Monoclinic Li5MnCo4O10 from first principles

The starting structure is that of Li5MnNi4O10 (P-1), with Ni replaced by Co.

Method
VASP relaxed the atoms and the lattice in PBE+U, with PBE PAW potentials (Li_sv, O, Mn_pv, Co), a 520 eV cutoff, Gaussian smearing of 0.05 eV, U = 3.9 eV on Mn d, U = 3.32 eV on Co d and 8×8×3 k-points along the computed cell's own vectors. r2SCAN was run once at that geometry, with no U, from the same starting spins. The spins are collinear and spin–orbit coupling is left out, so no moment has an orbital part. An atom's moment is the part within a sphere round it, so the atoms' moments needn't add up to the cell's. In a test, such moments on V to Ni lay typically 0.2 to 0.4 μB from measured ordered moments.

Computing times, on virtual CPUs of a shared server
Method | k-points | Work | Runs | Total CPU time
PBE+U (VASP) | 8×8×3 | 1 cell of 20 atoms, relaxed | 19 | 28 h
r2SCAN (VASP) | 8×8×3 | 1 cell of 20 atoms, fixed geometry | 1 | 56 min
A total includes any relaxation, mostly from another method's geometry, and further runs for band edges, spin states, other properties or references, whose cells and meshes can differ.

A machine-learned potential finds that the relaxed structure, once disturbed, distorts and gains about 6 meV per atom or more. The PBE+U formation energy is against the pure elements, each relaxed by the same method but with no U on Mn or Co. It includes the fitted corrections of Wang et al. (2021) that the Materials Project uses: −0.687 eV for each O, −1.668 eV for each Mn and −1.638 eV for each Co. In a test on known compounds, such values lay typically 0.05 eV per atom from measured enthalpies, and over 0.18 in one case of ten. It doesn't show whether the crystal is stable against other compounds.

Results
Net spin moment of the 20-atom cell: PBE+U gives 4.00 μB, r2SCAN gives 4.00 μB
Formation energy: PBE+U gives −1.832 eV/atom
Volume: PBE+U gives 8.42 Å³ per atom

In PBE+U the state given has parallel spins, and a gap at the computed k-points. Its spins started with sizes of 5 μB on Mn and 0.6 μB on Co. The crystal was relaxed from a start with parallel spins. No other order was tried, so the true one is left open. The same was done from high starting moments on Co, which ended 73 meV per atom higher, with up to 3.1 μB on Co. The relaxation kept the symmetry of the atoms and their starting spins. Any distortions of under 0.02 Å were then averaged out. The crystal started in the space group P-1 and ended in C2/m.

Structure
The crystal is monoclinic (C2/m). Its 20-atom cell in POSCAR format:
Li5MnCo4O10
1.0
2.8751 0.0069 -0.0399
1.4217 6.244 -0.0799
0.1258 1.7835 9.3685
Li O Mn Co
5 10 1 4
Direct
0.2965 0.407 0.3906
0.5 0 0
0.7035 0.593 0.6094
0.8988 0.2025 0.1991
0.1012 0.7975 0.8009
0.4524 0.0953 0.3455
0.6612 0.6775 0.9635
0.3388 0.3225 0.0365
0.2628 0.4744 0.7631
0.5476 0.9047 0.6545
0.1383 0.7233 0.4343
0.0604 0.8792 0.159
0.8617 0.2767 0.5657
0.7372 0.5256 0.2369
0.9396 0.1208 0.841
0 0 0.5
0.597 0.806 0.2947
0.403 0.194 0.7053
0.1999 0.6003 0.0992
0.8001 0.3997 0.9008

Spin moments in μB, in the same order of atoms:
PBE+U: 0.00 0.00 0.00 0.00 0.00 0.07 0.00 0.00 0.00 0.07 −0.04 0.00 −0.04 0.00 0.00 3.80 0.02 0.02 0.00 0.00
r2SCAN: 0.00 0.00 0.00 0.00 0.00 0.11 0.00 0.00 0.00 0.11 −0.02 0.00 −0.02 0.00 0.00 3.66 0.02 0.02 0.01 0.01